Crystal record: MgScPt2Ga2 (P-3m1)

MgScPt2Ga2 was built from SrScPt2Ga2 (P-3m1) by replacing Sr by Mg.

How was it computed?
Our DFT code relaxed the cell in r2SCAN, with our DFT code's soft PAW datasets, plane waves to 500 eV, Gaussian smearing of 0.1 eV. A copy was also relaxed with PBEsol (our DFT code).

Computing times, on virtual CPUs of a shared AMD EPYC server
Method | k-points | One run
r2SCAN (our DFT code) | 11×11×6 | 54 s on 1 CPU
PBEsol (our DFT code) | 11×11×6 | 48 s on 1 CPU
SCAN+rVV10 (VASP) | 11×11×6 | not given
r2SCAN+rVV10 (VASP) | 11×11×6 | not given
HSE06 (our DFT code) | 9×9×5 | 73 s on 6 CPUs
One run is the wall time to compute the 6-atom cell from scratch, at fixed geometry with those k-points, plus any analysis of its bands, orbitals and charges, which differs between methods.

A machine-learned potential finds that this structure, once disturbed, distorts and gains at least 31 meV per atom. The plasma energy is the unscreened one, from the bands' slopes on the Fermi surface, which was sampled on a fine grid of its own, and not on the k-mesh. It is not the plasmon's energy, which is shifted by transitions between bands. Among metals that have been measured, Drude fits to optical data mostly come within 10% of such values for simple and noble metals. They are up to about 40% lower for transition metals and their compounds, and lower still for strongly correlated ones. The mean over directions is a root mean square. Spin-orbit coupling can matter with Pt: in tests on metals with 5d elements, it lowered the plasma energy by 5% typically and 17% at most. The product ρλ of resistivity and mean free path follows from the Fermi surface alone, which was sampled on a fine grid of its own, and not on the k-mesh. It assumes one mean free path λ for all electrons, and gives neither ρ nor λ by itself. The smaller it is, the less resistivity a thin film's or wire's surfaces add. As a guide to real films it is rough: among metals that have been measured, fits to resistivity against thickness match it for some, and are larger for most, at times tenfold. The mean over directions is a harmonic one. Spin-orbit coupling can matter with Pt: in tests on W and Pt, it raised ρλ by 10 to 25%.

Where are the atoms?
The crystal is trigonal (P-3m1). Its primitive cell in JSON:
{"lattice_angstrom": [[4.3645, 0.0, 0.0], [-2.1823, 3.7798, 0.0], [0.0, 0.0, 6.0598]], "species": ["Sc", "Ga", "Ga", "Mg", "Pt", "Pt"], "fractional": [[0.0, 0.0, 0.5], [0.3333, 0.6667, 0.7615], [0.6667, 0.3333, 0.2385], [0.0, 0.0, 0.0], [0.3333, 0.6667, 0.246], [0.6667, 0.3333, 0.754]]}

What does the calculation predict?
Property | r2SCAN | PBEsol
Formation energy (eV/atom) | −0.938 | −0.876
Volume per atom (Å³) | 16.66 | 16.36
Drude plasma energy (mean over directions), in eV | 6.28 | 6.14
Resistivity times mean free path, ρλ (mean over directions), in 10⁻¹⁶ Ω m² | 10.3 | 10.1

It has no band gap in r2SCAN. It has none in HSE06 either.

What is known of its stability?
At 0 K, PBEsol finds no imaginary vibration at the zone centre, though the machine-learned potential PET-MAD-S 1.6 finds it unstable, with imaginary vibration in a supercell of 48 atoms (down to 61i cm⁻¹).